Relaxed structures: Na3Bi

One point defect at a time was put into Na3Bi: Na vacancy (9-fold site); Bi vacancy; Na interstitial. The perfect cell has 24 atoms. Its lattice was held, and the atoms relaxed.

A neutral Na vacancy (9-fold site) in Na3Bi (P63/mmc), 24-atom cell, spin-polarized, relaxed in PBEsol (GPAW):
{"group": "P-62m", "cell": {"a": 9.371, "c": 9.628}, "sites": [["Bi", "3f", 0, 0.3313, 0], ["Bi", "3g", 0, 0.6676, 0.5], ["Na", "1a", 0, 0, 0], ["Na", "2c", "1/3", "2/3", 0], ["Na", "2d", "1/3", "2/3", 0.5], ["Na", "6i", 0, 0.2971, 0.3343], ["Na", "6i", 0, 0.6498, 0.169]]}

A neutral Bi vacancy in Na3Bi (P63/mmc), 24-atom cell, relaxed in PBEsol (GPAW):
{"group": "P-62m", "cell": {"a": 9.371, "c": 9.628}, "sites": [["Bi", "2c", "1/3", "2/3", 0], ["Bi", "3g", 0, 0.3341, 0.5], ["Na", "2e", 0, 0, 0.322], ["Na", "3f", 0, 0.7194, 0], ["Na", "3g", 0, 0.6703, 0.5], ["Na", "4h", "1/3", "2/3", 0.3378], ["Na", "6i", 0, 0.3792, 0.1714]]}

A neutral Na interstitial in Na3Bi (P63/mmc), 24-atom cell, relaxed in PBEsol (GPAW):
25
Lattice="8.1156 4.6856 0 0 -9.3711 0 0 0 -9.6278" pbc="T T T"
Na 2.686 -7.61 -8.834
Na 0.399 -3.581 -8.834
Na 5.031 -3.615 -8.834
Na 0 -0.25 -8.63
Na 5.41 -0.25 -7.816
Bi 0.003 -6.608 -7.218
Bi 2.608 -1.759 -7.218
Bi 5.505 2.932 -7.218
Na 2.705 -4.935 -6.606
Na 0 -0.25 -5.688
Na 5.418 -2.954 -5.645
Na 3.064 1.096 -5.645
Na 7.748 1.109 -5.645
Na 0.294 -6.461 -3.988
Na 5.232 -6.261 -3.989
Na 2.589 -2.085 -3.989
Na 5.41 -0.25 -2.863
Bi 5.415 -3.374 -2.425
Na 0 -0.25 -2.353
Bi 2.703 1.309 -2.425
Bi 8.114 1.316 -2.425
Na 2.705 -4.935 -2.008
Na 7.789 -1.768 -0.819
Na 2.906 -1.551 -0.82
Na 5.536 2.569 -0.819
